Trigonal Ga5Al2As4Sb3 from first principles

The starting structure is that of GaAs (F-43m), with 2/7 of the Ga replaced by Al and 3/7 of the As replaced by Sb in one ordered arrangement.

How was it computed?
Structure relaxed by r2SCAN in the program VASP. Relaxed separately: PBEsol (VASP) and the machine-learned potential PET-OMAD-S.

Computing times, on virtual CPUs of a shared Intel Xeon server
Method | k-points | One run
r2SCAN (VASP) | 7×7×7 | 5.5 min on 8 CPUs
PBEsol (VASP) | 7×7×7 | 4 min on 4 CPUs
OFR2 (VASP) | 7×7×7 | 7.2 min on 2 CPUs
PET-OMAD-S | n/a | under 1 s on 1 CPU
One run is the wall time to compute the 14-atom cell from scratch, at fixed geometry with those k-points, plus any analysis of its bands, orbitals and charges, which differs between methods.

What does the calculation predict?
Property | Method and value
Formation energy (eV/atom) | r2SCAN gives −0.346, PBEsol gives −0.209, PET-OMAD-S gives −0.217
Volume per atom (Å³) | r2SCAN gives 25.46, PBEsol gives 25.33, PET-OMAD-S gives 25.26
Bulk modulus (GPa) | PET-OMAD-S gives 56

It has no band gap in r2SCAN.

What is known of its stability?
At 0 K, PET-OMAD-S finds no imaginary vibration in a supercell of 56 atoms.

Where are the atoms?
The crystal is trigonal (R3m). Its primitive cell in fractional coordinates:
a, b, c = 4.159, 4.159, 23.91 Å; α, β, γ = 94.99°, 90°, 60°
Al 0.1412 0.7177 0.5765
Al 0.7175 0.565 0.8475
Ga 0.9996 0.0007 0.0011
Ga 0.2825 0.4351 0.1526
Ga 0.5708 0.8585 0.2877
Ga 0.8589 0.2821 0.4232
Ga 0.4293 0.1414 0.7121
As 0.2481 0.5038 0.2556
As 0.5363 0.9274 0.3911
As 0.1067 0.7866 0.6798
As 0.3946 0.2107 0.8161
Sb 0.9627 0.0746 0.1118
Sb 0.8218 0.3564 0.5346
Sb 0.68 0.64 0.96